Relaxed structures: Hf3ZrO8

Biaxial strain was applied to Hf3ZrO8 in the (001) plane. Positive strain is tensile. The atoms and the rest of the lattice relaxed, so that the only stress is the imposed one.

Hf3ZrO8 (P-4m2), relaxed in PBE (GPAW):
{"group": "P-4m2", "cell": {"a": 3.607, "c": 10.475}, "sites": [["Hf", "1a", 0, 0, 0], ["Hf", "2f", 0.5, 0.5, 0.2498], ["O", "2g", 0, 0.5, 0.0989], ["O", "2g", 0, 0.5, 0.3484], ["O", "2g", 0, 0.5, 0.5988], ["O", "2g", 0, 0.5, 0.8491], ["Zr", "1d", 0, 0, 0.5]]}

Hf3ZrO8 (P-4m2), -1% biaxial strain in the (001) plane, relaxed in PBE (GPAW):
{"group": "P-4m2", "cell": {"a": 3.571, "c": 10.522}, "sites": [["Hf", "1a", 0, 0, 0], ["Hf", "2f", 0.5, 0.5, 0.2498], ["O", "2g", 0, 0.5, 0.0995], ["O", "2g", 0, 0.5, 0.349], ["O", "2g", 0, 0.5, 0.5994], ["O", "2g", 0, 0.5, 0.8497], ["Zr", "1d", 0, 0, 0.5]]}

Hf3ZrO8 (P-4m2), -2% biaxial strain in the (001) plane, relaxed in PBE (GPAW):
{"group": "P-4m2", "cell": {"a": 3.535, "c": 10.577}, "sites": [["Hf", "1a", 0, 0, 0], ["Hf", "2f", 0.5, 0.5, 0.2498], ["O", "2g", 0, 0.5, 0.1], ["O", "2g", 0, 0.5, 0.3494], ["O", "2g", 0, 0.5, 0.5998], ["O", "2g", 0, 0.5, 0.8501], ["Zr", "1d", 0, 0, 0.5]]}

Hf3ZrO8 (P-4m2), -3% biaxial strain in the (001) plane, relaxed in PBE (GPAW):
{"group": "P-4m2", "cell": {"a": 3.499, "c": 10.638}, "sites": [["Hf", "1a", 0, 0, 0], ["Hf", "2f", 0.5, 0.5, 0.2498], ["O", "2g", 0, 0.5, 0.1003], ["O", "2g", 0, 0.5, 0.3498], ["O", "2g", 0, 0.5, 0.6], ["O", "2g", 0, 0.5, 0.8505], ["Zr", "1d", 0, 0, 0.5]]}

Hf3ZrO8 (P-4m2), -3% biaxial strain in the (001) plane, other dimensions held, relaxed in PBE (GPAW) (doubtful):
{"group": "P-4m2", "cell": {"a": 3.499, "c": 10.475}, "sites": [["Hf", "1a", 0, 0, 0], ["Hf", "2f", 0.5, 0.5, 0.2499], ["O", "2g", 0, 0.5, 0.1029], ["O", "2g", 0, 0.5, 0.3524], ["O", "2g", 0, 0.5, 0.6026], ["O", "2g", 0, 0.5, 0.853], ["Zr", "1d", 0, 0, 0.5]]}
